Computed properties of Mo6IrAu (Pm-3)

The starting structure is that of Ti3Pt (Pm-3n), with Ti replaced by Mo and Pt replaced by equal parts of Ir and Au in one ordered arrangement.

Method
Structure relaxed by PBE in a DFT program. Relaxed separately: the machine-learned potential PET-OMAD-S.

Computing times, on virtual CPUs of a shared Intel Xeon (Granite Rapids) server
Method | k-points | One run
PBE | 7×7×7 | 42 s on 1 CPU
r2SCAN | 7×7×7 | 15 s on 1 CPU
PET-OMAD-S | n/a | under 1 s on 1 CPU
One run is the wall time to compute the 8-atom cell from scratch, at fixed geometry with those k-points, plus any analysis of its bands, orbitals and charges, which differs between methods.

The density of states is a broadened average over interpolated bands, and can be 20% or more from the value at the Fermi level itself. PBE: This metal's shear constants change too much with the k-mesh or smearing to give.

Structure
The crystal is cubic (Pm-3). Its primitive cell in POSCAR format:
Mo6IrAu
1.0
0 -3.5508 3.5508
0 3.5508 3.5508
-5.0216 0 0
Mo Ir Au
6 1 1
Direct
0 0.5 0.2559
0 0.5 0.7441
0.7441 0 0.5
0.2559 0 0.5
0.5 0.2559 0
0.5 0.7441 0
0.5 0.5 0.5
0 0 0

Stability
At 0 K, PBE finds no imaginary vibration at the zone centre. In PBE it is unstable against its elements.

Properties
Property | PBE | PET-OMAD-S
Formation energy (eV/atom) | 0.036 | 0.023
Volume per atom (Å³) | 15.83 | 15.30
Bulk modulus (GPa) | 253 | 262
Density of states at E_F (states/eV per atom) | 1.08 | n/a
Highest phonon at Γ (cm⁻¹) | 241 | 242

It has no band gap in PBE, and the states at the Fermi level are mainly Mo d.